Orthorhombic LiAgAl2Sn2Se8 from first principles

This crystal was derived from AgAlSnSe4 (Imma) by replacing 50% of the Ag by Li in an ordered pattern.

Method
VASP relaxed the cell in r2SCAN, with PBE PAW potentials (Li_sv, Al, Se, Ag, Sn_d), a 520 eV cutoff, Gaussian smearing of 0.02 eV. That geometry also served for the hybrid HSE06 (VASP). A copy was also relaxed with PBEsol (GPAW).

Computing times, on virtual CPUs of a shared Intel Xeon server
Method | k-points | One run
r2SCAN (VASP) | 4×4×4 | not given
PBEsol (GPAW) | 4×4×4 | 3.7 min on 2 CPUs
OFR2 (VASP) | 4×4×4 | not given
SCAN (GPAW) | 4×4×4 | 6.6 min on 6 CPUs
Hartree-Fock (VASP) | 2×2×2 | not given
HSE06 (VASP) | 2×2×2 | not given
One run is the wall time to compute the 14-atom cell from scratch, at fixed geometry with those k-points, plus any analysis of its bands, orbitals and charges, which differs between methods.

Optical values are for the mean permittivity over polarisations, from direct transitions, broadened by 0.1 eV or more, and lack excitons, local fields and phonons. They have a k-mesh of their own (6×6×6), which can leave them a few per cent off. For HSE06 they come from the transitions of r2SCAN, all moved by the difference between the direct gaps, which can jump by a few tenths of an eV where that gap changes its k-point or its bands. The onset of absorption is not the band gap. In tests on known crystals, it was typically 23% too low in PBEsol and 8% too low in r2SCAN, but 9% too high with the hybrid HSE06. In tests on transparent crystals, the index at 589 nm was typically 11% too high in PBEsol and 6% too high in r2SCAN, and 3 or 4% off with the hybrid HSE06.

Structure
Orthorhombic, Imm2 (No. 44), with a = 7.647 Å, b = 7.912 Å, c = 10.944 Å
Al 4c (0.246, 0, 0.7515)
Se 4d (0, 0.283, 0.2451), 4d (0, 0.223, 0.7537), 4c (0.257, 0, 0.5142), 4c (0.245, 0, 0.9882)
Li 2b (1/2, 0, 0.1378)
Ag 2a (0, 0, 0.3571)
Sn 4d (0, 0.250, 0.9999)

Li has 4 Se at 2.53 to 2.55 Å; Al has 6 Se at 2.58 to 2.60 Å; Ag has 4 Se at 2.55 to 2.61 Å.

Properties
Property | r2SCAN | HSE06 | PBEsol
Band gap (eV) | 0.41 | 0.81 | 0.19
Formation energy (eV/atom) | −0.722 | n/a | −0.614
Volume per atom (Å³) | 23.65 | n/a | 23.27
Onset of strong absorption (10 per μm), in eV | 2.59 | 2.80 | 2.13
Reflectance at 589 nm (%) | 25.4 | 24.2 | 29.5
Refractive index at 589 nm | 2.99 | 2.88 | 3.31

In r2SCAN the valence edge is mainly Se p. Hartree-Fock typically makes a semiconductor's gap 5.9 eV too wide. Hartree-Fock in the program VASP disagrees on the band gap, giving 6.43 eV.

Stability
At 0 K, the machine-learned potential SevenNet-0 finds no imaginary vibration at the zone centre.